Relaxed structures: Ru2AsS

Hydrostatic pressure was applied to Ru2AsS. The atoms and the lattice relaxed at each pressure.

Ru2AsS (Pmm2), at 5 GPa, relaxed in LDA:
{"group": "Pmm2", "cell": {"a": 2.838, "b": 3.509, "c": 5.723}, "sites": [["As", "1c", 0.5, 0, 0.9966], ["Ru", "1a", 0, 0, 0.6114], ["Ru", "1b", 0, 0.5, 0.206], ["S", "1d", 0.5, 0.5, 0.5193]]}

Ru2AsS (Pmm2), at 10 GPa, relaxed in LDA:
{"group": "Pmm2", "cell": {"a": 2.825, "b": 3.506, "c": 5.625}, "sites": [["As", "1c", 0.5, 0, 0.9961], ["Ru", "1a", 0, 0, 0.6112], ["Ru", "1b", 0, 0.5, 0.2041], ["S", "1d", 0.5, 0.5, 0.5219]]}

Ru2AsS (Pmm2), at 15 GPa, relaxed in LDA:
{"group": "Pmm2", "cell": {"a": 2.813, "b": 3.508, "c": 5.528}, "sites": [["As", "1c", 0.5, 0, 0.9961], ["Ru", "1a", 0, 0, 0.6104], ["Ru", "1b", 0, 0.5, 0.2022], ["S", "1d", 0.5, 0.5, 0.5246]]}
